BaCaMg4Bi4 (P2/m)

This crystal was built from BaCaMg4As4 (P2/m; itself made from CaMg2Bi2 by substitution) by replacing As by Bi.

How was it computed?
Structure relaxed by PBEsol in the program GPAW. Also run on that structure: the hybrid HSE06 (VASP). Relaxed separately: the machine-learned potential PET-OMat-S and rSCAN (VASP).

Computing times, on virtual CPUs of a shared server
Method | k-points | One run
PBEsol (GPAW) | 4×6×3 | 8.3 min on 8 CPUs
rSCAN (VASP) | 4×6×3 | not given
HSE06 (VASP) | 2×3×2 | not given
PET-OMat-S | n/a | under 1 s on 1 CPU
One run is the wall time to compute the 10-atom cell from scratch, at fixed geometry with those k-points, plus any analysis of its bands, orbitals and charges, which differs between methods.

Spin-orbit coupling is left out of the properties listed below, though the crystal holds Bi.

Where are the atoms?
Monoclinic, P2/m (No. 10), with a = 7.918 Å, b = 4.807 Å, c = 8.291 Å, β = 90.3°
Mg 2n (0.635, 1/2, 0.170), 2m (0.384, 0, 0.333)
Ca 1f (0, 1/2, 1/2)
Bi 2m (0.241, 0, 0.655), 2n (0.261, 1/2, 0.174)
Ba 1a (0, 0, 0)

What is known of its stability?
At 0 K, PET-OMat-S finds no imaginary vibration in a supercell of 80 atoms.

What does the calculation predict?
Band gap (eV): PBEsol gives 0.44, HSE06 gives 0.97, rSCAN gives 0.84
Formation energy (eV/atom): PBEsol gives −0.601, PET-OMat-S gives −0.537
Volume per atom (Å³): PBEsol gives 31.56, PET-OMat-S gives 33.07, rSCAN gives 32.33
Bulk modulus (GPa): PET-OMat-S gives 32

In PBEsol the gap is direct; the valence edge is mainly Bi p; the conduction edge is mainly Bi s and Mg s. Local-orbital revPBE+D3(BJ) in the program CP2K has no result, as its relaxation didn't settle in 14 steps.